Orthorhombic WPdPt from first principles

WPdPt was built from WPdNi (Cmcm) by replacing Ni by Pt.

Method
Our DFT code relaxed the cell in r2SCAN, with our DFT code's soft PAW datasets, plane waves to 500 eV, Gaussian smearing of 0.1 eV. A copy was also relaxed with the hybrid HSE06 (our DFT code), PBEsol (our DFT code) and the machine-learned potential PET-OMat-S.

Computing times, on virtual CPUs of a shared AMD EPYC server
Method | k-points | One run
r2SCAN (our DFT code) | 13×8×13 | 2.1 min on 1 CPU
PBEsol (our DFT code) | 13×8×13 | 86 s on 1 CPU
r2SCAN-L (VASP) | 13×8×13 | not given
r2SCAN (our DFT code, second run) | 13×8×13 | 79 s on 1 CPU
HSE06 (our DFT code) | 11×7×11 | 44 s on 12 CPUs
PET-OMat-S | n/a | under 1 s on 1 CPU
One run is the wall time to compute the 6-atom cell from scratch, at fixed geometry with those k-points, plus any analysis of its bands, orbitals and charges, which differs between methods.

HSE06 tends to make a metal's bands too wide and its moments too large, so a GGA is often nearer to measurement. The density of states is a broadened average over interpolated bands, and can be 20% or more from the value at the Fermi level itself.

Properties
Formation energy (eV/atom): r2SCAN gives −0.222, HSE06 gives −0.264, PBEsol gives −0.269, PET-OMat-S gives −0.230
Volume per atom (Å³): r2SCAN gives 14.98, HSE06 gives 14.84, PBEsol gives 14.77, PET-OMat-S gives 15.31
Bulk modulus (GPa): PBEsol gives 298, PET-OMat-S gives 252
Density of states at E_F (states/eV per atom): r2SCAN gives 0.58, HSE06 gives 0.48, PBEsol gives 0.62
Shear modulus (GPa): PBEsol gives 123, PET-OMat-S gives 107
Debye temperature from elasticity (K): PBEsol gives 354, PET-OMat-S gives 331
Highest phonon at Γ (cm⁻¹): r2SCAN gives 233, HSE06 gives 237, PBEsol gives 237, PET-OMat-S gives 229

It has no band gap in r2SCAN, and the states at the Fermi level are mainly W d and Pd d. It has none in HSE06 either. The force field EAM has no result, as it relaxes the parent to another structure.

Stability
At 0 K, r2SCAN finds no imaginary vibration at the zone centre.

Structure
The crystal is orthorhombic, Cmcm (No. 63), with a = 2.741 Å, b = 14.612 Å, c = 4.488 Å. Its sites are Pt 4c (0, 0.5529, 1/4); Pd 4c (0, 0.2216, 1/4); W 4c (0, 0.1140, 3/4).